Relaxed structures: SnSi9

In SnSi9, one Si atom in 27 (site 1 of 5) was replaced by P or Ge. All runs used one cell of 30 atoms, in which the atoms and the lattice relaxed.

SnSi9 (started in Cm), relaxed in r2SCANh:
{"group": "Imm2", "cell": {"a": 3.914, "b": 19.599, "c": 5.547}, "sites": [["Si", "2b", 0, 0.5, 0.5387], ["Si", "4d", 0, 0.1087, 0.4899], ["Si", "4d", 0, 0.2036, 0.7483], ["Si", "4d", 0, 0.3002, 0.492], ["Si", "4d", 0, 0.3961, 0.7505], ["Sn", "2a", 0, 0, 0.7502]]}

P substituting for Si (site 1 of 5) in SnSi9 (Cm), 1 in 27, relaxed in r2SCAN:
30
Lattice="3.9207 -0.001 -5.5235 -7.8462 0.0013 -5.527 1.9584 9.7836 -2.7613" pbc="T T T"
Si -1.969 3.914 -11.104
Si -1.955 7.645 -11.098
Si -1.97 2.058 -9.659
Si -1.971 5.778 -9.668
Si -3.94 2.148 -8.367
Si 0.001 2.151 -8.354
Si -3.937 5.872 -8.347
Si -0.005 5.853 -8.334
Si -0.023 9.771 -8.056
Si 3.922 9.772 -8.058
Sn -3.927 0.01 -6.919
Sn -0.004 0.012 -6.888
Si -3.931 3.993 -6.93
P 0.004 3.982 -6.917
Si 3.922 3.987 -6.929
Si -3.929 7.749 -6.907
Si -0.005 7.73 -6.875
Si 3.925 7.739 -6.887
Si -1.969 3.91 -5.589
Si 1.968 3.91 -5.582
Si -1.982 7.656 -5.576
Si 1.962 7.658 -5.578
Si -5.869 0.013 -5.291
Si 1.945 2.028 -4.152
Si 1.948 5.799 -4.159
Si -1.941 2.036 -4.138
Si -1.947 5.788 -4.147
Si 0.004 2.127 -2.822
Si 0.003 5.877 -2.81
Sn 0.009 0.005 -1.368

P substituting for Si (site 1 of 5) in SnSi9 (Cm), 1 in 27, relaxed in PBEsol:
30
Lattice="3.9104 0.0002 -5.5109 -7.8259 0.0022 -5.5146 1.9535 9.7558 -2.7571" pbc="T T T"
Si -1.963 3.903 -11.083
Si -1.948 7.62 -11.074
Si -1.965 2.058 -9.636
Si -1.965 5.757 -9.643
Si -3.932 2.151 -8.352
Si 0.002 2.152 -8.335
Si -0.003 5.836 -8.317
Si -3.927 5.859 -8.334
Si -0.027 9.741 -8.038
Si 3.912 9.742 -8.038
Sn -3.918 0.014 -6.912
Sn -0.004 0.015 -6.874
Si -3.919 3.99 -6.914
P 0.005 3.977 -6.9
Si 3.911 3.984 -6.913
Si -3.919 7.727 -6.895
Si -0.005 7.706 -6.859
Si 3.916 7.716 -6.868
Si -1.958 3.895 -5.582
Si 1.957 3.898 -5.574
Si -1.979 7.631 -5.565
Si 1.958 7.635 -5.565
Si -5.849 0.015 -5.275
Si -1.934 2.03 -4.13
Si 1.936 2.024 -4.145
Si -1.94 5.766 -4.137
Si 1.94 5.778 -4.15
Si 0.005 2.125 -2.814
Si 0.003 5.864 -2.805
Sn 0.01 0.007 -1.364

P substituting for Si (site 1 of 5) in SnSi9 (Cm), 1 in 27, relaxed in HSE06:
30
Lattice="3.9182 0.0001 -5.5146 -7.8466 -0.0001 -5.522 1.9592 9.7628 -2.7574" pbc="T T T"
Si -1.969 3.904 -11.091
Si -1.957 7.63 -11.081
Si -1.973 5.763 -9.654
Si -1.972 2.055 -9.644
Si -3.941 2.141 -8.358
Si -0.001 2.149 -8.339
Si -0.005 5.834 -8.323
Si -3.937 5.859 -8.339
Si -0.027 9.75 -8.051
Si 3.925 9.751 -8.049
Sn -3.933 0.011 -6.911
Sn -0.003 0.012 -6.875
Si -3.929 3.985 -6.924
P 0.001 3.975 -6.904
Si 3.918 3.981 -6.918
Si -3.931 7.73 -6.897
Si -0.005 7.714 -6.866
Si 3.925 7.723 -6.875
Si -1.968 3.9 -5.587
Si 1.963 3.904 -5.576
Si -1.983 7.641 -5.569
Si 1.963 7.645 -5.571
Si -5.871 0.011 -5.285
Si 1.946 5.789 -4.152
Si -1.941 2.034 -4.133
Si 1.942 2.024 -4.146
Si -1.945 5.772 -4.141
Si 0.004 2.122 -2.818
Si 0.004 5.865 -2.807
Sn 0.012 0.006 -1.366

Ge substituting for Si (site 1 of 5) in SnSi9 (Cm), 1 in 27, relaxed in r2SCAN:
30
Lattice="3.9264 0.0002 -5.5645 -7.8462 0.0002 -5.5598 1.9632 9.8304 -2.7827" pbc="T T T"
Si -1.957 3.93 -11.17
Si -1.96 7.695 -11.187
Si -1.962 5.832 -9.75
Si -1.962 2.038 -9.738
Sn -1.958 9.828 -9.731
Sn 1.966 9.821 -9.736
Si -3.916 2.135 -8.395
Si 0.001 2.11 -8.417
Si -3.918 5.905 -8.384
Si 0.001 5.932 -8.409
Si -3.925 9.827 -8.131
Si -3.926 4.004 -6.961
Ge 0.002 4.008 -6.96
Si 3.932 4.004 -6.964
Si 0.003 7.796 -6.953
Si 3.926 7.79 -6.957
Si -3.92 7.79 -6.948
Si -1.988 3.93 -5.587
Si 1.992 3.929 -5.588
Si -1.956 7.69 -5.623
Si 1.965 7.689 -5.624
Si -1.957 0.002 -5.347
Si 1.964 0.001 -5.348
Si -1.961 2.038 -4.168
Si 1.969 2.039 -4.163
Si -1.962 5.833 -4.181
Si 1.969 5.83 -4.177
Sn 1.961 9.827 -4.176
Si 0.001 2.138 -2.838
Si 0.001 5.901 -2.826

Ge substituting for Si (site 1 of 5) in SnSi9 (Cm), 1 in 27, relaxed in PBEsol:
30
Lattice="3.9181 0.0002 -5.5509 -7.8281 0.0002 -5.5452 1.9591 9.8079 -2.7758" pbc="T T T"
Si -1.955 7.674 -11.16
Si -1.952 3.919 -11.143
Si -1.957 2.034 -9.714
Si -1.957 5.814 -9.725
Sn -1.952 9.805 -9.709
Sn 1.962 9.797 -9.714
Si -3.906 2.134 -8.373
Si 0.001 2.107 -8.397
Si -3.908 5.893 -8.364
Si 0.001 5.923 -8.39
Si -3.916 9.804 -8.108
Si -3.917 4 -6.942
Ge 0.002 4.004 -6.941
Si 3.924 4 -6.945
Si -3.911 7.771 -6.93
Si 0.004 7.778 -6.935
Si 3.917 7.772 -6.94
Si -1.984 3.919 -5.573
Si 1.989 3.918 -5.574
Si -1.951 7.668 -5.609
Si 1.961 7.667 -5.61
Si -1.952 0.002 -5.33
Si 1.96 0.002 -5.333
Si -1.956 2.034 -4.157
Si 1.965 2.035 -4.152
Si -1.957 5.815 -4.169
Si 1.965 5.812 -4.164
Sn 1.956 9.804 -4.17
Si 0.002 2.138 -2.831
Si 0.001 5.889 -2.821

Ge substituting for Si (site 1 of 5) in SnSi9 (Cm), 1 in 27, relaxed in r2SCANh:
30
Lattice="3.9191 0.0002 -5.5538 -7.8383 0.0002 -5.5539 1.9595 9.8111 -2.7773" pbc="T T T"
Si -1.959 3.922 -11.152
Si -1.962 7.682 -11.169
Si -1.963 2.034 -9.722
Si -1.963 5.821 -9.735
Sn -1.958 9.809 -9.716
Sn 1.96 9.802 -9.719
Si -3.916 2.129 -8.382
Si -0.003 2.104 -8.402
Si -3.916 5.893 -8.371
Si -0.003 5.92 -8.394
Si -3.923 9.808 -8.122
Si -3.924 3.996 -6.952
Si 3.924 3.995 -6.951
Ge -0.001 3.999 -6.949
Si -3.918 7.775 -6.938
Si 0 7.781 -6.941
Si 3.918 7.775 -6.943
Si -1.986 3.922 -5.579
Si 1.986 3.921 -5.578
Si -1.957 7.677 -5.614
Si 1.959 7.676 -5.613
Si -1.957 0.002 -5.342
Si 1.96 0.001 -5.341
Si -1.961 2.034 -4.162
Si 1.964 2.034 -4.156
Si -1.961 5.822 -4.175
Si 1.964 5.819 -4.169
Sn 1.957 9.808 -4.168
Si 0 2.132 -2.833
Si 0 5.889 -2.821

Ge substituting for Si (site 1 of 5) in SnSi9 (Cm), 1 in 27, relaxed in HSE06:
30
Lattice="3.922 0.0002 -5.5579 -7.8445 0.0002 -5.5583 1.961 9.8177 -2.7793" pbc="T T T"
Si -1.961 3.925 -11.161
Si -1.965 7.686 -11.178
Si -1.966 2.035 -9.73
Si -1.965 5.825 -9.743
Sn -1.96 9.815 -9.723
Sn 1.961 9.807 -9.726
Si -3.918 2.131 -8.388
Si -0.004 2.104 -8.41
Si -3.919 5.898 -8.378
Si -0.003 5.927 -8.402
Si -3.926 9.814 -8.128
Si -3.928 3.999 -6.957
Ge -0.001 4.003 -6.954
Si 3.928 3.999 -6.956
Si -3.921 7.779 -6.943
Si 0 7.786 -6.947
Si 3.921 7.78 -6.949
Si -1.991 3.925 -5.582
Si 1.99 3.924 -5.581
Si -1.958 7.681 -5.619
Si 1.961 7.68 -5.618
Si -1.958 0.002 -5.345
Si 1.961 0.002 -5.345
Si -1.962 2.035 -4.165
Si 1.966 2.036 -4.158
Si -1.962 5.825 -4.178
Si 1.966 5.822 -4.172
Sn 1.959 9.814 -4.172
Si 0 2.135 -2.835
Si 0 5.893 -2.824
